Relaxed structures: NaBiS2

The crystal structure of NaBiS2 was changed from P4/mmm to R-3m, Fdd2 or I41/amd. The composition was held, and the atoms and the lattice relaxed within each structure's symmetry.

NaBiS2 (Fdd2), relaxed in r2SCAN:
{"group": "Fdd2", "cell": {"a": 8.107, "b": 11.66, "c": 8.138}, "sites": [["Bi", "8a", 0, 0, 0.7325], ["Na", "8a", 0, 0, 0.2499], ["S", "16b", 0.0115, 0.2426, 0.7624]]}
